Relaxed structures: NaSb

The crystal structure of NaSb was changed from P21/c to NiAs type or wurtzite. The composition was held, and the atoms and the lattice relaxed within each structure's symmetry.

NaSb (P63/mmc), started as NiAs type, unstable to distortion according to a learned potential, relaxed in PBEsol (VASP):
{"group": "P6_3/mmc", "cell": {"a": 4.837, "c": 5.486}, "sites": [["Na", "2a", 0, 0, 0], ["Sb", "2c", "1/3", "2/3", 0.25]]}

NaSb (P63/mmc), started as wurtzite, unstable to distortion according to a learned potential, relaxed in PBEsol (VASP):
{"group": "P6_3/mmc", "cell": {"a": 5.27, "c": 5.925}, "sites": [["Na", "2d", "1/3", "2/3", 0.75], ["Sb", "2c", "1/3", "2/3", 0.25]]}
